Relaxed structures: HgTiNSb

Hydrostatic pressure was applied to HgTiNSb. The atoms and the lattice relaxed at each pressure.

HgTiNSb (P3m1), at 2 GPa, relaxed in PBE (VASP):
{"group": "P3m1", "cell": {"a": 4.166, "c": 6.117}, "sites": [["Hg", "1c", "2/3", "1/3", 0.9199], ["N", "1a", 0, 0, 0.8744], ["Sb", "1c", "2/3", "1/3", 0.38], ["Ti", "1a", 0, 0, 0.5857]]}

HgTiNSb (P3m1), at 4 GPa, relaxed in PBE (VASP):
{"group": "P3m1", "cell": {"a": 4.045, "c": 6.215}, "sites": [["Hg", "1c", "2/3", "1/3", 0.9236], ["N", "1a", 0, 0, 0.8748], ["Sb", "1c", "2/3", "1/3", 0.3733], ["Ti", "1a", 0, 0, 0.5883]]}

HgTiNSb (P3m1), at 6 GPa, relaxed in PBE (VASP):
{"group": "P3m1", "cell": {"a": 3.972, "c": 6.242}, "sites": [["Hg", "1c", "2/3", "1/3", 0.9247], ["N", "1a", 0, 0, 0.8762], ["Sb", "1c", "2/3", "1/3", 0.3694], ["Ti", "1a", 0, 0, 0.5897]]}

HgTiNSb (P3m1), at 8 GPa, relaxed in PBE (VASP):
{"group": "P3m1", "cell": {"a": 3.917, "c": 6.246}, "sites": [["Hg", "1c", "2/3", "1/3", 0.9249], ["N", "1a", 0, 0, 0.8778], ["Sb", "1c", "2/3", "1/3", 0.3665], ["Ti", "1a", 0, 0, 0.5907]]}
